Relaxed structures: CaMg3Al8

One point defect at a time was put into CaMg3Al8: Al vacancy (site 3 of 4); Al vacancy (site 4 of 4). The perfect cell has 36 atoms. Its lattice was held, and the atoms relaxed.

CaMg3Al8 (P3m1), relaxed in r2SCAN:
{"group": "P3m1", "cell": {"a": 5.487, "c": 8.769}, "sites": [["Al", "1b", "1/3", "2/3", 0.4387], ["Al", "1b", "1/3", "2/3", 0.9347], ["Al", "3d", 0.162, 0.3241, 0.6807], ["Al", "3d", 0.5041, 0.0082, 0.1901], ["Ca", "1a", 0, 0, 0.9982], ["Mg", "1a", 0, 0, 0.3757], ["Mg", "1c", "2/3", "1/3", 0.4989], ["Mg", "1c", "2/3", "1/3", 0.8617]]}

CaMg3Al8 (P3m1), relaxed in PBEsol:
{"group": "P3m1", "cell": {"a": 5.494, "c": 8.75}, "sites": [["Al", "1b", "1/3", "2/3", 0.0656], ["Al", "1b", "1/3", "2/3", 0.5614], ["Al", "3d", 0.1619, 0.3238, 0.3187], ["Al", "3d", 0.5042, 0.0084, 0.8109], ["Ca", "1a", 0, 0, 0.0019], ["Mg", "1a", 0, 0, 0.6247], ["Mg", "1c", "2/3", "1/3", 0.1366], ["Mg", "1c", "2/3", "1/3", 0.5008]]}

A neutral Al vacancy (site 3 of 4) in CaMg3Al8 (P3m1), 36-atom cell, relaxed in r2SCAN:
35
Lattice="0 0 8.7687 0 9.5045 0 -8.2311 -4.7522 0" pbc="T T T"
Al -4.116 -2.372 1.664
Al -8.181 -0.089 1.689
Al -2.733 -0.057 1.677
Al -6.804 2.396 1.677
Al -4.108 2.429 1.677
Al -1.27 2.377 1.689
Al -5.492 4.75 1.664
Al -1.414 7.095 1.677
Mg -5.479 0.026 3.298
Mg -2.743 4.752 3.278
Mg -0.018 9.484 3.298
Al -5.581 -3.114 3.793
Al -8.21 1.585 3.853
Al -2.734 1.565 3.853
Mg -2.744 -1.58 4.384
Mg -5.492 3.166 4.384
Mg -0.008 3.173 4.369
Al -4.12 5.547 5.946
Al -6.901 -3.983 5.952
Al -5.488 -1.537 5.952
Al -6.831 0.772 5.985
Al -4.162 0.785 5.977
Al -1.34 0.778 5.985
Al -2.757 3.22 5.959
Al -1.423 5.53 5.959
Al -0.018 7.964 5.977
Mg -8.223 -1.589 7.53
Mg -5.485 3.17 7.56
Mg -2.744 7.918 7.56
Al -5.51 -3.155 8.187
Al -8.222 1.574 8.208
Al -2.73 1.581 8.208
Ca -2.721 4.739 8.742
Ca -5.475 -0.001 8.757
Ca -8.224 4.742 8.757

A neutral Al vacancy (site 3 of 4) in CaMg3Al8 (P3m1), 36-atom cell, relaxed in PBEsol:
35
Lattice="0 0 8.7496 0 9.5154 0 -8.2405 -4.7577 0" pbc="T T T"
Al -4.129 -2.367 1.656
Al -8.167 -0.106 1.675
Al -2.735 -0.06 1.664
Al -6.81 2.398 1.664
Al -4.11 2.438 1.664
Al -1.244 2.368 1.675
Al -5.508 4.759 1.656
Al -1.42 7.098 1.664
Mg -5.488 0.011 3.278
Mg -2.747 4.758 3.267
Mg -0.007 9.505 3.278
Al -5.607 -3.107 3.781
Al -8.222 1.583 3.841
Al -2.735 1.571 3.841
Mg -2.747 -1.581 4.376
Mg -5.498 3.17 4.376
Mg -0.007 3.176 4.364
Al -5.491 -1.537 5.949
Al -6.908 5.524 5.949
Al -4.129 5.556 5.938
Al -6.838 0.77 5.974
Al -4.167 0.788 5.966
Al -1.339 0.779 5.974
Al -2.763 3.227 5.951
Al -1.43 5.537 5.951
Al -0.019 7.973 5.966
Mg -8.226 -1.594 7.548
Mg -5.492 3.178 7.556
Mg -2.752 7.925 7.556
Al -5.538 -3.146 8.183
Al -8.233 1.569 8.188
Al -2.728 1.588 8.188
Ca -5.473 0.01 8.73
Ca -8.239 4.735 8.73
Ca -2.729 4.747 8.724

A neutral Al vacancy (site 4 of 4) in CaMg3Al8 (P3m1), 36-atom cell, relaxed in r2SCAN:
35
Lattice="0 0 8.7687 0 9.5045 0 -8.2311 -4.7522 0" pbc="T T T"
Al -4.143 2.387 1.643
Al -1.394 7.147 1.643
Al -6.847 -2.383 1.749
Al -2.73 -0.033 1.667
Al -6.824 2.381 1.667
Al -1.332 2.401 1.651
Al -5.463 4.707 1.694
Al -0.002 4.705 1.651
Al -4.064 7.13 1.694
Mg -8.218 -4.745 3.293
Mg -5.488 -0.015 3.293
Mg -2.736 4.748 3.261
Al -2.756 1.608 3.845
Al -0.027 6.335 3.845
Al -5.364 6.265 3.925
Mg -2.729 -1.545 4.364
Mg -5.514 3.136 4.364
Mg -0.015 3.177 4.368
Al -2.87 3.292 5.939
Al -1.542 5.591 5.939
Al -5.434 -1.596 5.989
Al -6.877 0.705 5.96
Al -4.176 0.776 5.958
Al -1.305 0.851 5.96
Al -6.823 5.504 5.989
Al -0.016 7.981 5.958
Mg -2.715 -1.545 7.563
Mg -5.507 3.123 7.563
Mg -0.018 3.179 7.559
Al -5.494 -3.165 8.232
Al -2.747 1.595 8.173
Al -0.012 6.334 8.173
Ca -5.476 -0.026 8.749
Ca -8.203 4.755 8.749
Ca -2.756 4.759 8.738

A neutral Al vacancy (site 4 of 4) in CaMg3Al8 (P3m1), 36-atom cell, relaxed in PBEsol:
35
Lattice="0 0 8.7496 0 9.5154 0 -8.2405 -4.7577 0" pbc="T T T"
Al -8.237 -0.051 1.64
Al -4.147 2.387 1.632
Al -1.327 2.402 1.64
Al -1.394 7.155 1.632
Al -6.849 -2.389 1.746
Al -2.731 -0.034 1.655
Al -6.83 2.382 1.655
Al -5.469 4.708 1.679
Al -4.065 7.14 1.679
Mg -8.226 -4.75 3.281
Mg -5.493 -0.016 3.281
Mg -2.735 4.751 3.253
Al -2.756 1.617 3.84
Al -0.032 6.336 3.84
Al -5.338 6.254 3.923
Mg -2.74 -1.545 4.358
Mg -5.526 3.145 4.358
Mg -0.01 3.178 4.366
Al -4.186 0.78 5.948
Al -2.91 3.32 5.931
Al -1.583 5.618 5.931
Al -0.021 7.993 5.948
Al -5.43 -1.6 5.978
Al -6.89 0.693 5.95
Al -1.299 0.863 5.95
Al -6.823 5.502 5.978
Mg -2.731 -1.554 7.559
Mg -5.513 3.142 7.559
Mg -0.014 3.18 7.558
Al -2.748 1.601 8.15
Al -5.486 6.339 8.205
Al -0.014 6.337 8.15
Ca -5.482 -0.027 8.727
Ca -8.211 4.761 8.727
Ca -2.754 4.762 8.725
